Relaxed structures: AuCuIn4

Films of AuCuIn4 with (101) faces were cut to different thicknesses. Each has the bulk's composition, and bare surfaces. Indices refer to the conventional cell of the ordered crystal (P4/mmm). On the cubic axes of the simpler crystal in which Cu and Au aren't told apart, (101) is of the type {111}. The in-plane lattice was held at the bulk's, and all atoms relaxed.

AuCuIn4 (P4/mmm), relaxed in r2SCAN+D4:
{"group": "P4/mmm", "cell": {"a": 4.512, "c": 6.484}, "sites": [["Au", "1d", 0.5, 0.5, 0.5], ["Cu", "1a", 0, 0, 0], ["In", "4i", 0, 0.5, 0.2375]]}

The (101) surface of AuCuIn4 (P4/mmm), 3.7 Å film, relaxed in r2SCAN:
6
Lattice="7.9296 0 0 0 4.5315 0 0 0 14.931" pbc="T T F"
In 4.045 2.266 6.699
In 7.858 0 6.77
Cu 5.3 0 7.465
Au 1.335 2.266 7.465
In 2.742 0 8.161
In 6.554 2.266 8.232

The (101) surface of AuCuIn4 (P4/mmm), 3.7 Å film, relaxed in PBEsol:
6
Lattice="7.8798 0 0 0 4.5083 0 0 0 14.931" pbc="T T F"
In 4.021 2.254 6.69
In 7.81 0 6.752
Cu 5.266 0 7.465
Au 1.327 2.254 7.465
In 2.723 0 8.179
In 6.512 2.254 8.241

The (101) surface of AuCuIn4 (P4/mmm), 3.7 Å film, relaxed in r2SCAN+D4:
6
Lattice="7.8989 0 0 0 4.5115 0 0 0 14.931" pbc="T T F"
In 4.031 2.256 6.688
In 7.826 0 6.751
Cu 5.279 0 7.465
Au 1.33 2.256 7.465
In 2.732 0 8.18
In 6.527 2.256 8.243

The (101) surface of AuCuIn4 (P4/mmm), 7.4 Å film, relaxed in r2SCAN:
12
Lattice="7.9296 0 0 0 4.5315 0 0 0 18.6266" pbc="T T F"
In 7.837 0 6.54
In 4.036 2.266 6.549
Au 1.321 2.266 7.407
Cu 5.292 0 7.507
In 2.714 0 8.392
In 6.549 2.266 8.367
In 5.256 0 10.235
In 1.42 2.266 10.259
Cu 2.677 0 11.12
Au 6.648 2.266 11.22
In 0.133 0 12.086
In 3.933 2.266 12.077

The (101) surface of AuCuIn4 (P4/mmm), 7.4 Å film, relaxed in PBEsol:
12
Lattice="7.8798 0 0 0 4.5083 0 0 0 18.6266" pbc="T T F"
In 7.785 0 6.563
In 4.027 2.254 6.574
Au 1.321 2.254 7.395
Cu 5.264 0 7.513
In 2.698 0 8.395
In 6.518 2.254 8.392
In 5.222 0 10.232
In 1.401 2.254 10.235
Cu 2.656 0 11.113
Au 6.599 2.254 11.231
In 0.134 0 12.064
In 3.892 2.254 12.053

The (101) surface of AuCuIn4 (P4/mmm), 7.4 Å film, relaxed in r2SCAN+D4:
12
Lattice="7.8989 0 0 0 4.5115 0 0 0 18.6266" pbc="T T F"
In 7.803 0 6.531
In 4.03 2.256 6.542
Au 1.317 2.256 7.401
Cu 5.273 0 7.506
In 2.706 0 8.396
In 6.527 2.256 8.379
In 5.233 0 10.231
In 1.412 2.256 10.248
Cu 2.666 0 11.12
Au 6.621 2.256 11.225
In 0.135 0 12.096
In 3.909 2.256 12.085

The (101) surface of AuCuIn4 (P4/mmm), 11.1 Å film, relaxed in r2SCAN:
18
Lattice="7.9296 0 0 0 4.5315 0 0 0 22.3222" pbc="T T F"
In 7.846 0 6.486
In 4.046 2.266 6.487
Cu 5.28 0 7.444
Au 1.335 2.266 7.38
In 6.548 2.266 8.294
In 2.727 0 8.371
In 5.223 0 10.172
In 1.403 2.266 10.228
Cu 2.67 0 11.161
Au 6.635 2.266 11.161
In 3.937 2.266 12.094
In 0.117 0 12.15
In 2.612 0 13.951
In 6.721 2.266 14.028
Cu 0.06 0 14.878
Au 4.005 2.266 14.942
In 5.424 0 15.836
In 1.293 2.266 15.836

The (101) surface of AuCuIn4 (P4/mmm), 11.1 Å film, relaxed in PBEsol:
18
Lattice="7.8798 0 0 0 4.5083 0 0 0 22.3222" pbc="T T F"
In 7.795 0 6.525
In 4.026 2.254 6.528
Au 1.329 2.254 7.39
Cu 5.247 0 7.458
In 6.513 2.254 8.321
In 2.705 0 8.389
In 5.189 0 10.177
In 1.395 2.254 10.231
Cu 2.653 0 11.161
Au 6.593 2.254 11.161
In 0.117 0 12.145
In 3.911 2.254 12.092
In 2.601 0 13.933
In 6.673 2.254 14.001
Cu 0.06 0 14.864
Au 3.977 2.254 14.932
In 5.391 0 15.798
In 1.28 2.254 15.794

The (101) surface of AuCuIn4 (P4/mmm), 11.1 Å film, relaxed in r2SCAN+D4:
18
Lattice="7.8989 0 0 0 4.5115 0 0 0 22.3222" pbc="T T F"
In 7.807 0 6.479
In 4.031 2.256 6.486
Cu 5.257 0 7.45
Au 1.327 2.256 7.384
In 6.523 2.256 8.307
In 2.717 0 8.383
In 5.202 0 10.172
In 1.399 2.256 10.228
Cu 2.659 0 11.161
Au 6.609 2.256 11.161
In 3.92 2.256 12.095
In 0.117 0 12.15
In 2.602 0 13.94
In 6.695 2.256 14.015
Cu 0.062 0 14.872
Au 3.992 2.256 14.938
In 5.411 0 15.843
In 1.288 2.256 15.836

The (101) surface of AuCuIn4 (P4/mmm), 14.8 Å film, relaxed in r2SCAN:
24
Lattice="7.9296 0 0 0 4.5315 0 0 0 26.0178" pbc="T T F"
In 7.746 0 6.487
In 3.956 2.266 6.561
Au 1.234 2.266 7.407
Cu 5.201 0 7.459
In 6.479 2.266 8.319
In 2.637 0 8.361
In 5.202 0 10.149
In 1.373 2.266 10.237
Cu 2.637 0 11.142
Au 6.613 2.266 11.176
In 3.922 2.266 12.012
In 0.087 0 12.118
In 2.623 0 13.9
In 6.717 2.266 14.005
Au 4.026 2.266 14.842
Cu 0.073 0 14.876
In 1.337 2.266 15.781
In 5.438 0 15.869
In 0.073 0 17.657
In 4.161 2.266 17.699
Cu 5.439 0 18.558
Au 1.476 2.266 18.611
In 2.893 0 19.531
In 6.684 2.266 19.457

The (101) surface of AuCuIn4 (P4/mmm), 14.8 Å film, relaxed in PBEsol:
24
Lattice="7.8798 0 0 0 4.5083 0 0 0 26.0178" pbc="T T F"
In 7.707 0 6.521
In 3.951 2.254 6.59
Au 1.244 2.254 7.409
Cu 5.182 0 7.48
In 2.628 0 8.385
In 6.456 2.254 8.351
In 5.174 0 10.165
In 1.364 2.254 10.237
Cu 2.619 0 11.144
Au 6.573 2.254 11.188
In 3.894 2.254 12.015
In 0.086 0 12.124
In 2.606 0 13.893
In 6.678 2.254 14.003
Au 4 2.254 14.83
Cu 0.074 0 14.874
In 1.329 2.254 15.781
In 5.398 0 15.853
In 0.065 0 17.633
In 4.116 2.254 17.667
Cu 5.391 0 18.538
Au 1.449 2.254 18.609
In 6.621 2.254 19.428
In 2.865 0 19.497

The (101) surface of AuCuIn4 (P4/mmm), 14.8 Å film, relaxed in r2SCAN+D4:
24
Lattice="7.8989 0 0 0 4.5115 0 0 0 26.0178" pbc="T T F"
In 7.706 0 6.491
In 3.937 2.256 6.573
Au 1.223 2.256 7.418
Cu 5.174 0 7.477
In 6.449 2.256 8.34
In 2.622 0 8.383
In 5.178 0 10.161
In 1.365 2.256 10.243
Cu 2.624 0 11.15
Au 6.586 2.256 11.186
In 3.903 2.256 12.015
In 0.085 0 12.124
In 2.614 0 13.893
In 6.695 2.256 14.003
Au 4.012 2.256 14.832
Cu 0.076 0 14.868
In 1.334 2.256 15.775
In 5.42 0 15.857
In 0.077 0 17.635
In 4.149 2.256 17.678
Cu 5.425 0 18.54
Au 1.476 2.256 18.6
In 6.661 2.256 19.445
In 2.893 0 19.527
